Relaxed structures: Nb2C

In Nb2C, one C atom in 9 was replaced by B, N or P. All runs used one cell of 27 atoms, in which the atoms and the lattice relaxed.

B substituting for C in Nb2C (P-3m1), 1 in 9, relaxed in PBE (VASP):
{"group": "R-3m", "cell": {"a": 9.418, "c": 14.985}, "sites": [["B", "3a", 0, 0, 0], ["C", "6c", 0, 0, 0.3344], ["C", "18f", 0, 0.3335, 0], ["Nb", "18h", 0.1078, 0.5539, 0.582], ["Nb", "18h", 0.1101, 0.555, 0.2498], ["Nb", "18h", 0.1107, 0.2214, 0.2509]]}

N substituting for C in Nb2C (P-3m1), 1 in 9, relaxed in PBE (VASP):
{"group": "R-3m", "cell": {"a": 9.4, "c": 14.924}, "sites": [["C", "6c", 0, 0, 0.333], ["C", "18f", 0, 0.3333, 0], ["N", "3a", 0, 0, 0], ["Nb", "18h", 0.1109, 0.2219, 0.5835], ["Nb", "18h", 0.1109, 0.5555, 0.9165], ["Nb", "18h", 0.1111, 0.2221, 0.9169]]}

P substituting for C in Nb2C (P-3m1), 1 in 9, relaxed in PBE (VASP):
{"group": "R-3m", "cell": {"a": 9.519, "c": 15.001}, "sites": [["C", "6c", 0, 0, 0.334], ["C", "18f", 0, 0.3354, 0], ["Nb", "18h", 0.0959, 0.5479, 0.5803], ["Nb", "18h", 0.1108, 0.2217, 0.5833], ["Nb", "18h", 0.1109, 0.2218, 0.2515], ["P", "3a", 0, 0, 0]]}
